Relaxed structures: CoAl2

In CoAl2, every Al atom was replaced by Fe or Ge. Each began in the structure of CoAl2, and the atoms and the lattice relaxed within its symmetry.

CoFe2 (Cmmm), spin-polarized, relaxed in LDA (VASP):
{"group": "Cmmm", "cell": {"a": 3.917, "b": 11.766, "c": 2.755}, "sites": [["Co", "4i", 0, 0.1673, 0], ["Fe", "2b", 0, 0.5, 0], ["Fe", "2d", 0, 0, 0.5], ["Fe", "4j", 0, 0.3339, 0.5]]}

CoGe2 (Cmmm), unstable to distortion according to a learned potential, relaxed in LDA (VASP):
{"group": "Cmmm", "cell": {"a": 3.797, "b": 13.255, "c": 3.314}, "sites": [["Co", "4i", 0, 0.18, 0], ["Ge", "2b", 0, 0.5, 0], ["Ge", "2d", 0, 0, 0.5], ["Ge", "4j", 0, 0.3182, 0.5]]}

CoFe2 (Cmmm), held on the lattice of CoAl2, spin-polarized, relaxed in LDA (VASP):
{"group": "Cmmm", "cell": {"a": 4.114, "b": 12.215, "c": 2.923}, "sites": [["Co", "4i", 0, 0.167, 0], ["Fe", "2b", 0, 0.5, 0], ["Fe", "2d", 0, 0, 0.5], ["Fe", "4j", 0, 0.3334, 0.5]]}
